Relaxed structures: In2O3

Films of In2O3 with (001) faces were cut to different thicknesses. Each has the bulk's composition, and bare surfaces. The in-plane lattice was held at the bulk's, and all atoms relaxed.

The (001) surface of In2O3 (C2/m), 6.6 Å film, relaxed in PBEsol (VASP):
10
Lattice="3.3139 0 0 -1.6569 6.0598 0 0 0 17.6777" pbc="T T F"
O 1.657 0.576 6.626
O 1.657 3.438 6.612
In 0 1.83 6.937
In 0 4.721 7.545
O 1.657 5.26 8.813
O 0 2.728 8.864
In 1.657 3.268 10.133
In 0 0.099 10.741
O 1.657 1.352 11.052
O 0 4.551 11.066

The (001) surface of In2O3 (C2/m), 13.2 Å film, relaxed in PBEsol (VASP):
20
Lattice="3.3139 0 0 -1.6569 6.0598 0 0 0 24.2657" pbc="T T F"
O 1.657 3.359 6.601
O 1.657 0.473 6.689
In 0 1.768 6.889
In 0 4.634 7.63
O 0 2.645 8.805
O 1.657 5.057 8.972
In 1.657 3.043 10.089
O 1.657 1.138 10.895
In 1.657 5.964 10.922
O 0 4.182 11.192
O 1.657 5.735 13.074
In 0 3.953 13.344
O 1.657 2.72 13.371
In 1.657 0.815 14.177
O 0 4.86 15.293
O 0 1.213 15.461
In 1.657 5.283 16.636
In 0 2.09 17.377
O 1.657 3.385 17.576
O 1.657 0.499 17.664

The (001) surface of In2O3 (C2/m), 19.8 Å film, relaxed in PBEsol (VASP):
30
Lattice="3.3139 0 0 -1.6569 6.0598 0 0 0 30.8536" pbc="T T F"
O 1.657 3.356 6.595
O 1.657 0.467 6.688
In 0 1.767 6.871
In 0 4.632 7.637
O 0 2.634 8.788
O 1.657 5.037 8.989
In 1.657 3.014 10.068
O 1.657 1.11 10.874
In 1.657 5.941 10.949
O 0 4.128 11.197
O 1.657 5.689 13.09
In 0 3.865 13.323
O 1.657 2.622 13.437
In 1.657 0.729 14.259
O 0 4.76 15.245
O 0 1.026 15.608
In 1.657 5.058 16.594
O 1.657 3.164 17.417
In 0 1.922 17.53
O 1.657 0.097 17.764
O 0 1.659 19.656
In 0 5.905 19.904
O 1.657 4.676 19.98
In 1.657 2.772 20.785
O 1.657 0.749 21.865
O 0 3.152 22.066
In 0 1.154 23.216
In 0 4.019 23.982
O 1.657 5.32 24.166
O 1.657 2.43 24.259
